Relaxed structures: GaPbIO6

Films of GaPbIO6 with (11-20) faces were cut to different thicknesses. Each has the bulk's composition, and bare surfaces. Indices refer to the conventional cell of the ordered crystal (P312). The in-plane lattice was held at the bulk's, and all atoms relaxed.

GaPbIO6 (P312), relaxed in HSE06:
{"group": "P312", "cell": {"a": 5.148, "c": 5.466}, "sites": [["Ga", "1d", "1/3", "2/3", 0.5], ["I", "1f", "2/3", "1/3", 0.5], ["O", "6l", 0.387, 0.0158, 0.695], ["Pb", "1a", 0, 0, 0]]}

GaPbIO6 (P312), relaxed in r2SCAN+rVV10:
{"group": "P312", "cell": {"a": 5.143, "c": 5.39}, "sites": [["Ga", "1d", "1/3", "2/3", 0.5], ["I", "1f", "2/3", "1/3", 0.5], ["O", "6l", 0.3863, 0.0134, 0.6995], ["Pb", "1a", 0, 0, 0]]}

The (11-20) surface of GaPbIO6 (P312), 5.2 Å film, relaxed in HSE06:
18
Lattice="5.4666 0 0 0 8.9154 0 0 0 17.6408" pbc="T T F"
Pb 0.423 4.166 6.665
O 4.469 2.642 6.751
O 4.64 6.542 6.944
O 2.695 8.864 7.216
Ga 3.692 1.503 7.833
O 1.849 2.576 7.856
O 2.113 6.391 7.954
I 3.603 7.487 8.005
O 4.806 8.864 8.507
O 0.661 4.406 9.134
I 1.864 3.03 9.635
O 3.354 1.933 9.687
Ga 1.775 5.961 9.808
O 3.618 7.033 9.785
O 2.772 4.407 10.425
O 0.827 2.084 10.697
O 0.998 7.1 10.889
Pb 5.044 8.623 10.976

The (11-20) surface of GaPbIO6 (P312), 5.2 Å film, relaxed in PBEsol:
18
Lattice="5.3948 0 0 0 8.9504 0 0 0 17.6408" pbc="T T F"
O 4.318 2.702 6.722
Pb 0.395 4.208 6.726
O 4.601 6.556 6.865
O 2.622 8.902 7.182
Ga 3.619 1.509 7.813
O 1.741 2.533 7.882
O 2.054 6.392 7.945
I 3.566 7.506 7.964
O 4.781 8.919 8.465
O 0.614 4.444 9.176
O 3.341 1.917 9.696
I 1.829 3.031 9.677
Ga 1.776 5.984 9.828
O 3.653 7.008 9.758
O 2.773 4.427 10.459
O 0.794 2.081 10.775
O 1.077 7.177 10.918
Pb 5 8.683 10.915

The (11-20) surface of GaPbIO6 (P312), 5.2 Å film, relaxed in r2SCAN:
18
Lattice="5.4366 0 0 0 8.9262 0 0 0 17.6408" pbc="T T F"
Pb 0.426 4.181 6.665
O 4.401 2.681 6.774
O 4.676 6.555 6.933
O 2.689 8.873 7.207
Ga 3.667 1.505 7.848
O 1.796 2.543 7.857
O 2.123 6.372 7.934
I 3.615 7.489 7.999
O 4.809 8.895 8.519
O 0.627 4.432 9.122
I 1.822 3.026 9.641
O 3.314 1.909 9.707
Ga 1.77 5.968 9.793
O 3.641 7.007 9.784
O 2.747 4.41 10.433
O 0.761 2.092 10.708
O 1.036 7.144 10.866
Pb 5.01 8.644 10.975

The (11-20) surface of GaPbIO6 (P312), 5.2 Å film, relaxed in r2SCAN+rVV10:
18
Lattice="5.39 0 0 0 8.9075 0 0 0 17.6408" pbc="T T F"
Pb 0.42 4.168 6.687
O 4.271 2.741 6.802
O 4.655 6.553 6.878
O 2.654 8.845 7.197
Ga 3.607 1.501 7.85
O 1.693 2.479 7.902
O 2.112 6.348 7.926
I 3.604 7.466 7.972
O 4.777 8.889 8.496
O 0.613 4.436 9.144
O 3.278 1.894 9.715
I 1.786 3.012 9.669
O 3.697 6.933 9.739
Ga 1.783 5.955 9.791
O 2.736 4.391 10.444
O 0.735 2.099 10.762
O 1.119 7.195 10.838
Pb 4.97 8.622 10.954

The (11-20) surface of GaPbIO6 (P312), 7.8 Å film, relaxed in HSE06:
27
Lattice="5.4666 0 0 0 8.9154 0 0 0 20.2245" pbc="T T F"
O 3.348 2.779 6.376
O 3.017 6.301 6.356
O 3.788 8.819 6.928
Pb 4.591 4.317 7.031
Ga 2.808 1.521 7.502
I 2.734 7.497 7.643
O 1.525 8.906 7.868
O 1.582 6.389 8.593
O 1.596 2.699 8.667
O 3.872 7.22 9.05
O 3.786 1.633 9.178
O 3.685 4.344 9.316
Pb 0 0.099 10.112
I 2.733 2.899 10.112
Ga 2.733 5.88 10.112
O 1.781 4.344 10.909
O 1.68 1.633 11.047
O 1.595 7.22 11.174
O 3.871 2.699 11.557
O 3.884 6.389 11.631
O 3.942 8.906 12.356
I 2.733 7.497 12.581
Ga 2.659 1.521 12.723
Pb 0.875 4.317 13.194
O 1.679 8.819 13.296
O 2.119 2.779 13.849
O 2.45 6.301 13.869

The (11-20) surface of GaPbIO6 (P312), 7.8 Å film, relaxed in PBEsol:
27
Lattice="5.3948 0 0 0 8.9504 0 0 0 20.2245" pbc="T T F"
O 3.324 2.787 6.362
O 3.088 6.273 6.375
O 3.763 8.86 6.892
Pb 4.575 4.32 7.088
Ga 2.77 1.528 7.493
I 2.709 7.518 7.629
O 1.485 0.015 7.896
O 1.547 2.725 8.646
O 1.527 6.396 8.574
O 3.843 7.258 9.081
O 3.772 1.646 9.163
O 3.676 4.39 9.326
Pb 0 0.083 10.112
I 2.697 2.917 10.112
Ga 2.697 5.92 10.112
O 1.718 4.39 10.898
O 1.623 1.646 11.061
O 1.552 7.258 11.144
O 3.848 2.725 11.579
O 3.868 6.396 11.651
O 3.909 0.015 12.328
I 2.685 7.518 12.595
Ga 2.625 1.528 12.732
Pb 0.82 4.32 13.136
O 1.632 8.86 13.333
O 2.307 6.273 13.85
O 2.071 2.787 13.862

The (11-20) surface of GaPbIO6 (P312), 7.8 Å film, relaxed in r2SCAN:
27
Lattice="5.4366 0 0 0 8.9262 0 0 0 20.2245" pbc="T T F"
O 3.364 2.786 6.389
O 3.059 6.27 6.374
O 3.781 8.83 6.915
Pb 4.632 4.311 7.081
Ga 2.796 1.525 7.498
I 2.721 7.499 7.634
O 1.509 0.011 7.882
O 1.549 6.392 8.587
O 1.574 2.717 8.656
O 3.854 7.229 9.065
O 3.779 1.638 9.172
O 3.687 4.369 9.325
Pb 0 0.08 10.112
I 2.718 2.909 10.112
Ga 2.718 5.899 10.112
O 1.75 4.369 10.9
O 1.658 1.638 11.053
O 1.583 7.229 11.159
O 3.863 2.717 11.569
O 3.888 6.392 11.637
O 3.927 0.011 12.343
I 2.716 7.499 12.591
Ga 2.641 1.525 12.726
Pb 0.805 4.311 13.144
O 1.656 8.83 13.309
O 2.073 2.786 13.836
O 2.378 6.27 13.851

The (11-20) surface of GaPbIO6 (P312), 7.8 Å film, relaxed in r2SCAN+rVV10:
27
Lattice="5.39 0 0 0 8.9075 0 0 0 20.2245" pbc="T T F"
O 3.427 2.787 6.422
O 3.066 6.244 6.388
O 3.792 8.807 6.936
Pb 4.696 4.299 7.145
Ga 2.811 1.525 7.502
I 2.712 7.48 7.634
O 1.511 0.02 7.881
O 1.571 2.727 8.635
O 1.526 6.381 8.582
O 3.832 7.204 9.076
O 3.762 1.635 9.192
O 3.683 4.365 9.348
Pb 0 0.05 10.112
I 2.695 2.908 10.112
Ga 2.695 5.889 10.112
O 1.707 4.365 10.876
O 1.628 1.635 11.032
O 1.558 7.204 11.149
O 3.819 2.727 11.589
O 3.864 6.381 11.642
O 3.879 0.02 12.344
I 2.678 7.48 12.591
Ga 2.579 1.525 12.722
Pb 0.694 4.299 13.08
O 1.598 8.807 13.289
O 1.963 2.787 13.803
O 2.324 6.244 13.836

The (11-20) surface of GaPbIO6 (P312), 10.3 Å film, relaxed in HSE06:
36
Lattice="5.4666 0 0 0 8.9154 0 0 0 22.8083" pbc="T T F"
O 3.169 6.328 6.388
O 3.518 2.773 6.455
O 4.033 8.817 7.147
Pb 4.752 4.289 7.184
Ga 2.919 1.512 7.536
O 1.644 0.006 7.7
I 2.858 7.507 7.673
O 1.533 2.65 8.621
O 1.584 6.482 8.566
O 3.899 7.14 9.141
O 3.733 1.671 9.293
O 3.586 4.357 9.342
Pb 0.05 0.021 10.026
I 2.592 2.937 10.106
Ga 2.622 5.914 10.143
O 1.56 4.374 10.777
O 1.637 1.66 11.1
O 1.746 7.344 11.196
O 3.72 2.886 11.613
O 3.83 6.118 11.708
O 3.906 8.832 12.032
Ga 2.845 1.456 12.666
I 2.874 7.394 12.702
Pb 5.416 4.479 12.782
O 1.733 6.129 13.515
O 1.88 8.815 13.466
O 1.568 2.682 13.667
O 3.882 2.024 14.242
O 3.933 7.108 14.187
I 2.609 3.049 15.135
O 3.823 4.464 15.109
Ga 2.548 5.97 15.272
Pb 0.714 8.746 15.624
O 1.434 4.359 15.661
O 2.297 1.871 16.42
O 1.948 7.23 16.354

The (11-20) surface of GaPbIO6 (P312), 10.3 Å film, relaxed in PBEsol:
36
Lattice="5.3948 0 0 0 8.9504 0 0 0 22.8083" pbc="T T F"
O 3.468 2.786 6.434
O 3.167 6.301 6.394
O 3.992 8.856 7.102
Pb 4.706 4.299 7.228
Ga 2.87 1.519 7.52
O 1.578 0.027 7.717
I 2.812 7.528 7.658
O 1.46 2.665 8.601
O 1.507 6.503 8.561
O 3.863 7.168 9.153
O 3.699 1.672 9.276
O 3.553 4.396 9.339
Pb 0.069 0.014 9.997
I 2.539 2.952 10.104
Ga 2.571 5.943 10.139
O 1.495 4.412 10.782
O 1.579 1.661 11.118
O 1.697 7.377 11.184
O 3.698 2.902 11.624
O 3.816 6.136 11.691
O 3.9 8.887 12.027
Ga 2.824 1.468 12.669
I 2.856 7.427 12.704
Pb 5.326 4.489 12.812
O 1.696 6.147 13.532
O 1.842 8.871 13.469
O 1.532 2.692 13.656
O 3.888 2.027 14.247
O 3.935 7.14 14.207
O 3.817 4.503 15.091
I 2.582 3.053 15.151
Ga 2.525 5.994 15.289
Pb 0.689 8.774 15.58
O 1.403 4.38 15.707
O 2.228 1.826 16.414
O 1.927 7.261 16.374

The (11-20) surface of GaPbIO6 (P312), 10.3 Å film, relaxed in r2SCAN:
36
Lattice="5.4366 0 0 0 8.9262 0 0 0 22.8083" pbc="T T F"
O 3.193 6.311 6.394
O 3.552 2.783 6.477
O 4.057 8.828 7.162
Pb 4.809 4.28 7.257
Ga 2.927 1.514 7.532
O 1.641 0.025 7.685
I 2.86 7.51 7.668
O 1.497 2.659 8.608
O 1.556 6.5 8.565
O 3.897 7.127 9.154
O 3.712 1.668 9.298
O 3.574 4.372 9.348
Pb 0.072 0.009 9.989
I 2.56 2.945 10.108
Ga 2.604 5.925 10.143
O 1.523 4.397 10.777
O 1.603 1.66 11.109
O 1.737 7.361 11.183
O 3.699 2.898 11.625
O 3.834 6.123 11.699
O 3.914 8.86 12.032
Ga 2.833 1.462 12.666
I 2.876 7.408 12.7
Pb 5.365 4.472 12.819
O 1.725 6.131 13.51
O 1.863 8.835 13.46
O 1.54 2.664 13.655
O 3.88 2.037 14.243
O 3.939 7.122 14.2
I 2.576 3.047 15.141
O 3.795 4.488 15.124
Ga 2.51 5.977 15.277
O 1.38 4.365 15.646
Pb 0.628 8.743 15.552
O 1.884 7.246 16.331
O 2.243 1.848 16.414

The (11-20) surface of GaPbIO6 (P312), 10.3 Å film, relaxed in r2SCAN+rVV10:
36
Lattice="5.39 0 0 0 8.9075 0 0 0 22.8083" pbc="T T F"
O 3.19 6.297 6.399
O 3.599 2.787 6.519
O 4.08 8.805 7.204
Pb 4.871 4.259 7.333
Ga 2.944 1.509 7.538
O 1.653 0.033 7.668
I 2.862 7.491 7.673
O 1.472 2.66 8.605
O 1.539 6.5 8.568
O 3.885 7.09 9.164
O 3.676 1.658 9.321
O 3.551 4.361 9.362
Pb 0.089 8.905 9.969
I 2.527 2.942 10.114
Ga 2.581 5.913 10.146
O 1.488 4.395 10.774
O 1.569 1.66 11.111
O 1.729 7.355 11.174
O 3.661 2.902 11.634
O 3.821 6.113 11.697
O 3.902 8.849 12.035
Ga 2.809 1.459 12.663
I 2.863 7.396 12.694
Pb 5.301 4.451 12.84
O 1.839 8.815 13.446
O 1.714 6.112 13.487
O 1.505 2.636 13.644
O 3.85 2.046 14.24
O 3.918 7.113 14.203
I 2.528 3.037 15.135
O 3.737 4.487 15.141
Ga 2.445 5.963 15.27
Pb 0.519 8.713 15.475
O 1.31 4.351 15.605
O 1.791 7.241 16.289
O 2.2 1.844 16.409
